Relaxed structures: SiS2

A uniaxial stress strained SiS2 along [001]. Positive strain is tensile. The atoms and the rest of the lattice relaxed, so that the only stress is the imposed one.

SiS2 (P21/c), relaxed in r2SCAN+D3(BJ) (VASP):
{"group": "P2_1/c", "cell": {"a": 6.187, "b": 7.778, "c": 5.838, "beta": 104.12}, "sites": [["S", "4e", 0.2282, 0.6071, 0.5118], ["S", "4e", 0.2532, 0.141, 0.4912], ["Si", "4e", 0.1231, 0.1352, 0.1176]]}

SiS2 (P21/c), relaxed in BEEF-vdW (VASP):
{"group": "P2_1/c", "cell": {"a": 6.559, "b": 8.0, "c": 5.941, "beta": 103.51}, "sites": [["S", "4e", 0.2169, 0.6035, 0.5107], ["S", "4e", 0.2403, 0.1476, 0.4769], ["Si", "4e", 0.1154, 0.1357, 0.1083]]}

SiS2 (P21/c), relaxed in vdW-DF-C09 (SIESTA):
{"group": "P2_1/c", "cell": {"a": 6.097, "b": 7.649, "c": 5.839, "beta": 103.88}, "sites": [["S", "4e", 0.2346, 0.6124, 0.51], ["S", "4e", 0.2621, 0.13, 0.5065], ["Si", "4e", 0.1276, 0.1359, 0.1279]]}

SiS2 (P21/c), -1.2% uniaxial strain along [001], relaxed in HSE06+D3 (VASP):
{"group": "P2_1/c", "cell": {"a": 6.346, "b": 7.963, "c": 5.793, "beta": 102.71}, "sites": [["S", "4e", 0.2216, 0.603, 0.5101], ["S", "4e", 0.2436, 0.1462, 0.4833], ["Si", "4e", 0.1174, 0.1349, 0.1114]]}

SiS2 (P21/c), -1.2% uniaxial strain along [001], relaxed in rev-vdW-DF2 (VASP):
{"group": "P2_1/c", "cell": {"a": 6.086, "b": 7.878, "c": 5.775, "beta": 102.43}, "sites": [["S", "4e", 0.2332, 0.6065, 0.5101], ["S", "4e", 0.2542, 0.1384, 0.4965], ["Si", "4e", 0.1235, 0.1347, 0.1203]]}

SiS2 (P21/c), -1.2% uniaxial strain along [001], relaxed in r2SCAN+D3(BJ) (VASP):
{"group": "P2_1/c", "cell": {"a": 6.118, "b": 7.88, "c": 5.767, "beta": 102.62}, "sites": [["S", "4e", 0.2305, 0.6049, 0.51], ["S", "4e", 0.2506, 0.142, 0.4902], ["Si", "4e", 0.1215, 0.1345, 0.1162]]}

SiS2 (P21/c), -1.2% uniaxial strain along [001], relaxed in BEEF-vdW (VASP):
{"group": "P2_1/c", "cell": {"a": 6.507, "b": 8.074, "c": 5.87, "beta": 102.35}, "sites": [["S", "4e", 0.2186, 0.6017, 0.5089], ["S", "4e", 0.2382, 0.1477, 0.4777], ["Si", "4e", 0.1142, 0.135, 0.108]]}

SiS2 (P21/c), -1.2% uniaxial strain along [001], relaxed in vdW-DF-C09 (SIESTA):
{"group": "P2_1/c", "cell": {"a": 6.027, "b": 7.76, "c": 5.77, "beta": 102.29}, "sites": [["S", "4e", 0.2369, 0.6105, 0.5089], ["S", "4e", 0.2598, 0.1317, 0.5048], ["Si", "4e", 0.126, 0.1351, 0.126]]}

SiS2 (P21/c), -2.4% uniaxial strain along [001], relaxed in HSE06+D3 (VASP):
{"group": "P2_1/c", "cell": {"a": 6.281, "b": 8.047, "c": 5.724, "beta": 100.98}, "sites": [["S", "4e", 0.2235, 0.6011, 0.5064], ["S", "4e", 0.2411, 0.1466, 0.4814], ["Si", "4e", 0.116, 0.1342, 0.1097]]}

SiS2 (P21/c), -2.4% uniaxial strain along [001], relaxed in rev-vdW-DF2 (VASP):
{"group": "P2_1/c", "cell": {"a": 6.022, "b": 7.979, "c": 5.707, "beta": 100.84}, "sites": [["S", "4e", 0.2353, 0.6047, 0.5081], ["S", "4e", 0.2519, 0.1396, 0.4949], ["Si", "4e", 0.1221, 0.134, 0.1184]]}

SiS2 (P21/c), -2.4% uniaxial strain along [001], relaxed in r2SCAN+D3(BJ) (VASP):
{"group": "P2_1/c", "cell": {"a": 6.053, "b": 7.979, "c": 5.699, "beta": 100.95}, "sites": [["S", "4e", 0.2326, 0.6029, 0.5075], ["S", "4e", 0.2481, 0.143, 0.4883], ["Si", "4e", 0.1201, 0.1338, 0.1143]]}

SiS2 (P21/c), -2.4% uniaxial strain along [001], relaxed in BEEF-vdW (VASP):
{"group": "P2_1/c", "cell": {"a": 6.448, "b": 8.151, "c": 5.8, "beta": 100.75}, "sites": [["S", "4e", 0.2202, 0.6001, 0.5055], ["S", "4e", 0.236, 0.148, 0.4764], ["Si", "4e", 0.113, 0.1343, 0.1066]]}

SiS2 (P21/c), -2.4% uniaxial strain along [001], relaxed in vdW-DF-C09 (SIESTA):
{"group": "P2_1/c", "cell": {"a": 5.956, "b": 7.87, "c": 5.703, "beta": 100.48}, "sites": [["S", "4e", 0.2391, 0.6086, 0.5069], ["S", "4e", 0.2576, 0.1334, 0.5021], ["Si", "4e", 0.1245, 0.1345, 0.1236]]}

SiS2 (P21/c), -3.6% uniaxial strain along [001], relaxed in HSE06+D3 (VASP):
{"group": "P2_1/c", "cell": {"a": 6.212, "b": 8.125, "c": 5.662, "beta": 97.95}, "sites": [["S", "4e", 0.2249, 0.5995, 0.4974], ["S", "4e", 0.2382, 0.147, 0.4734], ["Si", "4e", 0.1144, 0.1337, 0.1052]]}

SiS2 (P21/c), -3.6% uniaxial strain along [001], relaxed in rev-vdW-DF2 (VASP):
{"group": "P2_1/c", "cell": {"a": 5.958, "b": 8.074, "c": 5.642, "beta": 98.8}, "sites": [["S", "4e", 0.2371, 0.603, 0.504], ["S", "4e", 0.2495, 0.1407, 0.491], ["Si", "4e", 0.1208, 0.1334, 0.1155]]}

SiS2 (P21/c), -3.6% uniaxial strain along [001], relaxed in r2SCAN+D3(BJ) (VASP):
{"group": "P2_1/c", "cell": {"a": 5.981, "b": 8.073, "c": 5.636, "beta": 98.25}, "sites": [["S", "4e", 0.2344, 0.6011, 0.5003], ["S", "4e", 0.2454, 0.1439, 0.4815], ["Si", "4e", 0.1186, 0.1333, 0.11]]}

SiS2 (P21/c), -3.6% uniaxial strain along [001], relaxed in BEEF-vdW (VASP):
{"group": "P2_1/c", "cell": {"a": 6.385, "b": 8.227, "c": 5.736, "beta": 97.98}, "sites": [["S", "4e", 0.2214, 0.5985, 0.4972], ["S", "4e", 0.2333, 0.1484, 0.4696], ["Si", "4e", 0.1116, 0.1337, 0.1028]]}

SiS2 (P21/c), -3.6% uniaxial strain along [001], relaxed in vdW-DF-C09 (SIESTA):
{"group": "P2_1/c", "cell": {"a": 5.893, "b": 7.975, "c": 5.638, "beta": 98.4}, "sites": [["S", "4e", 0.2408, 0.607, 0.5032], ["S", "4e", 0.2555, 0.1349, 0.4979], ["Si", "4e", 0.1232, 0.1338, 0.1204]]}

SiS2 (P21/c), -3.6% uniaxial strain along [001], other dimensions held, relaxed in HSE06+D3 (VASP):
{"group": "P2_1/c", "cell": {"a": 6.39, "b": 7.881, "c": 5.653, "beta": 103.47}, "sites": [["S", "4e", 0.2185, 0.6068, 0.5129], ["S", "4e", 0.2471, 0.1431, 0.5002], ["Si", "4e", 0.1195, 0.1334, 0.1193]]}

SiS2 (P21/c), -3.6% uniaxial strain along [001], other dimensions held, relaxed in rev-vdW-DF2 (VASP):
{"group": "P2_1/c", "cell": {"a": 6.137, "b": 7.78, "c": 5.635, "beta": 103.29}, "sites": [["S", "4e", 0.2293, 0.6113, 0.5136], ["S", "4e", 0.2585, 0.1355, 0.5134], ["Si", "4e", 0.1259, 0.1331, 0.1282]]}

SiS2 (P21/c), -3.6% uniaxial strain along [001], other dimensions held, relaxed in r2SCAN+D3(BJ) (VASP):
{"group": "P2_1/c", "cell": {"a": 6.171, "b": 7.782, "c": 5.626, "beta": 103.56}, "sites": [["S", "4e", 0.2267, 0.6094, 0.5135], ["S", "4e", 0.255, 0.1389, 0.5074], ["Si", "4e", 0.124, 0.133, 0.1243]]}

SiS2 (P21/c), -3.6% uniaxial strain along [001], other dimensions held, relaxed in BEEF-vdW (VASP):
{"group": "P2_1/c", "cell": {"a": 6.541, "b": 8.003, "c": 5.727, "beta": 102.89}, "sites": [["S", "4e", 0.2161, 0.6049, 0.5111], ["S", "4e", 0.2408, 0.1447, 0.4935], ["Si", "4e", 0.1159, 0.1336, 0.1155]]}

SiS2 (P21/c), -3.6% uniaxial strain along [001], other dimensions held, relaxed in vdW-DF-C09 (SIESTA):
{"group": "P2_1/c", "cell": {"a": 6.083, "b": 7.649, "c": 5.629, "beta": 103.37}, "sites": [["S", "4e", 0.2325, 0.6158, 0.5131], ["S", "4e", 0.2646, 0.1286, 0.5224], ["Si", "4e", 0.1287, 0.1336, 0.1342]]}
